Trigonal Co3Zn2Sn from first principles

Co3Zn2Sn was modelled from Co3Zn2Ge (P-3m1) by replacing Ge by Sn.

How was it computed?
r2SCAN: meta-GGA DFT (VASP), gave the structure
PBEsol: plane-wave DFT (VASP), relaxed for itself
RPA@r2SCAN: random-phase approximation (VASP), at the r2SCAN geometry
PET-OMat-S: machine-learned potential, relaxed for itself

Computing times, on virtual CPUs of a shared AMD EPYC server
Method | k-points | One run
r2SCAN (VASP) | 11×11×7 | 3.2 min on 4 CPUs
PBEsol (VASP) | 11×11×7 | 88 s on 2 CPUs
RPA@r2SCAN (VASP) | n/a | 91 min on 16 CPUs
PET-OMat-S | n/a | under 1 s on 1 CPU
One run is the wall time to compute the 6-atom cell from scratch, at fixed geometry with those k-points, plus any analysis of its bands, orbitals and charges, which differs between methods. The RPA's time for a cell covers about twenty starts of its program, on the primitive cell and several k-meshes, which count as one run.

The properties listed below are for a state with no moment on Co. The RPA's numerical error is about 5 meV per atom in a crystal with a clear gap and 15 in one without, or at times three times that, so it doesn't resolve smaller differences. Its formation energies count from magnetic elements whose own energies can be 0.1 to 0.2 eV per atom off. The density of states is a broadened average over interpolated bands, and can be 20% or more from the value at the Fermi level itself.

Where are the atoms?
The crystal is trigonal, P-3m1 (No. 164), with a = 4.132 Å, c = 5.091 Å. Its sites are Co 1a (0, 0, 0), 2d (1/3, 2/3, 0.331); Zn 2d (2/3, 1/3, 0.150); Sn 1b (0, 0, 1/2).

What does the calculation predict?
Method | Formation energy (eV/atom) | Volume per atom (Å³) | Bulk modulus (GPa) | Density of states at E_F (states/eV per atom)
r2SCAN | 0.094 | 12.54 | n/a | 0.41
PBEsol | −0.061 | 12.40 | n/a | 0.47
RPA@r2SCAN | 0.003 | n/a | n/a | n/a
PET-OMat-S | −0.021 | 12.98 | 155 | n/a

It has no band gap in r2SCAN, and the states at the Fermi level are mainly Co d.

What is known of its stability?
At 0 K, PET-OMat-S finds no imaginary vibration in a supercell of 48 atoms. In r2SCAN it is unstable against its elements.